Mn12Si5 (R32)

This crystal was derived from Mn12Ge5 (R32) by replacing Ge by Si.

How was it computed?
Structure relaxed by PBEsol in the program VASP. Relaxed separately: the machine-learned potential PET-OMat-S.

Computing times, on virtual CPUs of a shared Intel Xeon server
Method | k-points | One run
PBEsol (VASP) | 6×6×6 | not given
r2SCAN (VASP) | 6×6×6 | not given
PET-OMat-S | n/a | under 1 s on 1 CPU
PBEsol+DMFT (w2dynamics) | 6×6×6 | 14 min on 16 CPUs
One run is the wall time to compute the 17-atom cell from scratch, at fixed geometry with those k-points, plus any analysis of its bands, orbitals and charges, which differs between methods. DMFT's k-points and times are for primitive cells, which can have fewer atoms, and one run covers its bands and all the iterations of its loop.

The formation energy's elemental references include antiferromagnetic fcc Mn. Bulk Mn12Si5 was computed with parallel spins. At its relaxed geometry under PBEsol, one antiparallel start ends about 30 meV per magnetic atom higher, and no other order was tried.

Where are the atoms?
The crystal is trigonal (R32). Its primitive cell in POSCAR format:
Mn12Si5
1.0
3.2923 1.9008 5.0872
-3.2923 1.9008 5.0872
0 -3.8016 5.0872
Mn Si
12 5
Direct
0 0 0
0.3853 0.3853 0.3853
0.6147 0.6147 0.6147
0.7459 0.2541 0.5
0.5 0.7459 0.2541
0.2541 0.5 0.7459
0.7738 0.449 0.0229
0.0229 0.7738 0.449
0.449 0.0229 0.7738
0.9771 0.551 0.2262
0.551 0.2262 0.9771
0.2262 0.9771 0.551
0.1528 0.1528 0.1528
0.8472 0.8472 0.8472
0.3477 0.6523 0
0 0.3477 0.6523
0.6523 0 0.3477

What is known of its stability?
At 0 K, PET-OMat-S finds no imaginary vibration at the zone centre.

What does the calculation predict?
Property | Method and value
Formation energy (eV/atom) | PBEsol gives −0.312, PET-OMat-S gives −0.296
Spin moment per atom (μB) | PBEsol gives 0.95
Volume per atom (Å³) | PBEsol gives 11.24, PET-OMat-S gives 11.66
Bulk modulus (GPa) | PET-OMat-S gives 161

It has no band gap in PBEsol, and the states at the Fermi level are mainly Mn d. Dynamical mean-field theory (PBEsol+DMFT in w2dynamics; U = 6 eV and J = 0.76 eV on Mn d) describes the paramagnet at 600 K. Such results depend on U and J. The paramagnet is a metal whose quasiparticles are damped, so its mass enhancement is rough. It has a mass enhancement of 3.3 and unscreened d moments of up to 1.6 μB.